MnGe3SSe3 (R3m)

MnGe3SSe3 was modelled from SnGe3SSe3 (R3m; itself made from GeSe by substitution) by replacing Sn by Mn.

The geometry is from PBE (VASP, 500 eV cutoff) under symmetry constraints. Single-point runs followed with r2SCAN (VASP). Values from the machine-learned potential SevenNet-0 follow a separate relaxation.

Computing times, on virtual CPUs of a shared server
Method | k-points | One run
PBE (VASP) | 11×11×11 | 3.6 min on 16 CPUs
r2SCAN (VASP) | 11×11×11 | 15 min on 12 CPUs
SevenNet-0 | n/a | under 1 s on 1 CPU
One run is the wall time to compute the 8-atom cell from scratch, at fixed geometry with those k-points, plus any analysis of its bands, orbitals and charges, which differs between methods.

A machine-learned potential finds that this structure, once disturbed, distorts and gains at least 7 meV per atom. The formation energy's elemental references include antiferromagnetic fcc Mn and the S8 molecule. The spins were started parallel, and another order may lie lower.

data_MnGe3SSe3
_symmetry_space_group_name_H-M 'R3m'
_symmetry_Int_Tables_number 160
_cell_length_a 3.927
_cell_length_b 3.927
_cell_length_c 38.438
_cell_angle_alpha 90
_cell_angle_beta 90
_cell_angle_gamma 120
loop_
_atom_site_label
_atom_site_fract_x
_atom_site_fract_y
_atom_site_fract_z
S1 0 0 0.1259
Ge1 0 0 0.9998
Ge2 0 0 0.7527
Ge3 0 0 0.4986
Se1 0 0 0.3758
Se2 0 0 0.8768
Se3 0 0 0.6214
Mn1 0 0 0.2491

Mn has 6 Se at 2.72 Å.

Property | Method and value
Band gap (eV) | PBE gives 0.24, r2SCAN gives 0.41
Formation energy (eV/atom) | PBE gives −0.245, SevenNet-0 gives −0.213
Spin moment per atom (μB) | PBE gives 0.63, r2SCAN gives 0.62
Volume per atom (Å³) | PBE gives 21.39, SevenNet-0 gives 22.65
Harmonic-mean hole mass (m_e) | r2SCAN gives 0.07

The PBE gap is so narrow that the bands may be crossed or inverted.

At 0 K, SevenNet-0 finds it unstable against strain.